Relaxed structures: In2Ga2Al3P7

In In2Ga2Al3P7, every P atom was replaced by As or Sb. Each began in the structure of In2Ga2Al3P7, and the atoms and the lattice relaxed within its symmetry.

In2Ga2Al3P7 (R3m), relaxed in PBEsol (VASP):
{"group": "R3m", "cell": {"a": 3.941, "c": 67.797}, "sites": [["Al", "3a", 0, 0, 0.2865], ["Al", "3a", 0, 0, 0.5738], ["Al", "3a", 0, 0, 0.9993], ["Ga", "3a", 0, 0, 0.1428], ["Ga", "3a", 0, 0, 0.7119], ["In", "3a", 0, 0, 0.4271], ["In", "3a", 0, 0, 0.8579], ["P", "3a", 0, 0, 0.1083], ["P", "3a", 0, 0, 0.2516], ["P", "3a", 0, 0, 0.3897], ["P", "3a", 0, 0, 0.5391], ["P", "3a", 0, 0, 0.6771], ["P", "3a", 0, 0, 0.8205], ["P", "3a", 0, 0, 0.9643]]}

In2Ga2Al3P7 (R3m), relaxed in WC (Quantum ESPRESSO):
{"group": "R3m", "cell": {"a": 3.949, "c": 67.953}, "sites": [["Al", "3a", 0, 0, 0.2865], ["Al", "3a", 0, 0, 0.5738], ["Al", "3a", 0, 0, 0.9993], ["Ga", "3a", 0, 0, 0.1428], ["Ga", "3a", 0, 0, 0.7119], ["In", "3a", 0, 0, 0.4271], ["In", "3a", 0, 0, 0.8579], ["P", "3a", 0, 0, 0.1082], ["P", "3a", 0, 0, 0.2515], ["P", "3a", 0, 0, 0.3897], ["P", "3a", 0, 0, 0.5391], ["P", "3a", 0, 0, 0.6771], ["P", "3a", 0, 0, 0.8205], ["P", "3a", 0, 0, 0.9643]]}

In2Ga2Al3As7 (R3m), relaxed in PBEsol (VASP):
{"group": "R3m", "cell": {"a": 4.094, "c": 70.381}, "sites": [["Al", "3a", 0, 0, 0.2865], ["Al", "3a", 0, 0, 0.5737], ["Al", "3a", 0, 0, 0.9993], ["As", "3a", 0, 0, 0.1082], ["As", "3a", 0, 0, 0.2515], ["As", "3a", 0, 0, 0.3898], ["As", "3a", 0, 0, 0.539], ["As", "3a", 0, 0, 0.677], ["As", "3a", 0, 0, 0.8206], ["As", "3a", 0, 0, 0.9643], ["Ga", "3a", 0, 0, 0.1429], ["Ga", "3a", 0, 0, 0.712], ["In", "3a", 0, 0, 0.4272], ["In", "3a", 0, 0, 0.858]]}

In2Ga2Al3Sb7 (R3m), relaxed in PBEsol (VASP):
{"group": "R3m", "cell": {"a": 4.421, "c": 75.918}, "sites": [["Al", "3a", 0, 0, 0.0003], ["Al", "3a", 0, 0, 0.4268], ["Al", "3a", 0, 0, 0.7136], ["Ga", "3a", 0, 0, 0.2874], ["Ga", "3a", 0, 0, 0.8571], ["In", "3a", 0, 0, 0.1424], ["In", "3a", 0, 0, 0.5726], ["Sb", "3a", 0, 0, 0.0356], ["Sb", "3a", 0, 0, 0.1795], ["Sb", "3a", 0, 0, 0.3224], ["Sb", "3a", 0, 0, 0.4618], ["Sb", "3a", 0, 0, 0.6097], ["Sb", "3a", 0, 0, 0.7488], ["Sb", "3a", 0, 0, 0.892]]}

In2Ga2Al3Sb7 (R3m), relaxed in WC (Quantum ESPRESSO):
{"group": "R3m", "cell": {"a": 4.418, "c": 75.888}, "sites": [["Al", "3a", 0, 0, 0.0004], ["Al", "3a", 0, 0, 0.4267], ["Al", "3a", 0, 0, 0.7136], ["Ga", "3a", 0, 0, 0.2875], ["Ga", "3a", 0, 0, 0.8571], ["In", "3a", 0, 0, 0.1424], ["In", "3a", 0, 0, 0.5726], ["Sb", "3a", 0, 0, 0.0356], ["Sb", "3a", 0, 0, 0.1795], ["Sb", "3a", 0, 0, 0.3225], ["Sb", "3a", 0, 0, 0.4617], ["Sb", "3a", 0, 0, 0.6097], ["Sb", "3a", 0, 0, 0.7488], ["Sb", "3a", 0, 0, 0.892]]}

In2Ga2Al3As7 (R3m), held on the lattice of In2Ga2Al3P7, relaxed in PBEsol (VASP):
{"group": "R3m", "cell": {"a": 3.941, "c": 67.797}, "sites": [["Al", "3a", 0, 0, 0.2866], ["Al", "3a", 0, 0, 0.574], ["Al", "3a", 0, 0, 0.9994], ["As", "3a", 0, 0, 0.1083], ["As", "3a", 0, 0, 0.2516], ["As", "3a", 0, 0, 0.3895], ["As", "3a", 0, 0, 0.5393], ["As", "3a", 0, 0, 0.6769], ["As", "3a", 0, 0, 0.8205], ["As", "3a", 0, 0, 0.9643], ["Ga", "3a", 0, 0, 0.143], ["Ga", "3a", 0, 0, 0.7119], ["In", "3a", 0, 0, 0.4268], ["In", "3a", 0, 0, 0.8577]]}
